ScWN3 (C2/m)

This crystal was modelled from YWN3 (C2/m) by replacing Y by Sc.

Method
Structure relaxed by HSE06 in the program VASP. Also run on that structure: MS-PBEl (VASP). Relaxed separately: r2SCAN (VASP) and the machine-learned potential MACE-MPA-0.

Computing times, on virtual CPUs of a shared Intel Xeon server
Method | k-points | One run
HSE06 (VASP) | 4×2×4 | 6 min on 16 CPUs
r2SCAN (VASP) | 7×4×7 | 4.1 min on 2 CPUs
MS-PBEl (VASP) | 7×4×7 | 8 min on 1 CPU
mBJ (VASP) | 7×4×7 | 32 min on 1 CPU
MACE-MPA-0 | n/a | under 1 s on 1 CPU
One run is the wall time to compute the 10-atom cell from scratch, at fixed geometry with those k-points, plus any analysis of its bands, orbitals and charges, which differs between methods. Semilocal runs correct the energies, forces and stresses of HSE06 (VASP) for a coarse k-mesh, and a single run's time leaves them out.

Spin-orbit coupling is left out of the properties listed below, though the crystal holds W. MS-PBEl is a meta-GGA “made simple”, meant for molecules on metals. MS-PBEl typically makes a semiconductor's gap 0.7 eV too narrow. The HSE06 k-mesh is coarse, which can put its gap about 0.1 eV off.

Structure
The crystal is monoclinic (C2/m). Its primitive cell in extended XYZ format, in Å:
10
Lattice="0 3.4315 0 -0.4173 0 5.711 6.5576 -1.7158 -0.1195" pbc="T T T"
N 0.136 0 4.072
N 6.004 1.716 1.52
N 3.863 0 1.945
N 2.278 1.716 3.647
N 4.683 0 4.848
N 1.457 1.716 0.744
Sc 1.722 0 2.202
Sc 4.418 1.716 3.389
W 5.385 0 0.921
W 0.756 1.716 4.67

Sc has 7 N at 2.16 to 2.45 Å; W has 4 N at 1.81 to 1.92 Å.

Properties
Band gap (eV): HSE06 gives 1.28, r2SCAN gives 0.85, MS-PBEl gives 0.64
Formation energy (eV/atom): HSE06 gives −0.947, r2SCAN gives −1.100, MACE-MPA-0 gives −0.998
Volume per atom (Å³): HSE06 gives 12.83, r2SCAN gives 12.98, MACE-MPA-0 gives 13.29
Bulk modulus (GPa): MACE-MPA-0 gives 132
Harmonic-mean electron mass (m_e): r2SCAN gives 0.516
Harmonic-mean hole mass (m_e): r2SCAN gives 1.72

In HSE06 the gap is indirect; the conduction edge is mainly W d. PBEsol in the program VASP disagrees on the band gap, giving 0.27 eV.

Stability
At 0 K, MACE-MPA-0 finds no imaginary vibration in a supercell of 80 atoms.